Cubic LaLu3S4 from first principles

This crystal was built from LaS (Fm-3m) by replacing 75% of the La by Lu in an ordered pattern.

We optimised the atoms and lattice with plane-wave PBEsol in VASP, keeping the symmetry. For comparison we relaxed it with the machine-learned potential PET-OMat-S.

Computing times, on virtual CPUs of a shared server
Method | k-points | One run
PBEsol (VASP) | 7×7×7 | 2.7 min on 2 CPUs
PET-OMat-S | n/a | under 1 s on 1 CPU
One run is the wall time to compute the 8-atom cell from scratch, at fixed geometry with those k-points, plus any analysis of its bands, orbitals and charges, which differs between methods.

The formation energy's elemental references include the S8 molecule. The density of states is a broadened average over interpolated bands, and can be 20% or more from the value at the Fermi level itself.

Property | Method and value
Formation energy (eV/atom) | PBEsol gives −1.940, PET-OMat-S gives −1.868
Volume per atom (Å³) | PBEsol gives 20.36, PET-OMat-S gives 21.06
Bulk modulus (GPa) | PBEsol gives 105, PET-OMat-S gives 97
Density of states within 0.4 eV of E_F (states/eV per atom) | PBEsol gives 0.43
Shear modulus (GPa) | PBEsol gives 43, PET-OMat-S gives 34

It has no band gap in PBEsol.

At 0 K, PBEsol finds no imaginary vibration at the zone centre. Its PBEsol energy of mixing from LaS and LuS in the Fm-3m structure is +82 meV/atom.

data_LaLu3S4
_symmetry_space_group_name_H-M 'Pm-3m'
_symmetry_Int_Tables_number 221
_cell_length_a 5.461
_cell_length_b 5.461
_cell_length_c 5.461
_cell_angle_alpha 90
_cell_angle_beta 90
_cell_angle_gamma 90
loop_
_atom_site_label
_atom_site_fract_x
_atom_site_fract_y
_atom_site_fract_z
S1 0 0.5 0.5
S2 0 0 0
Lu1 0 0 0.5
La1 0.5 0.5 0.5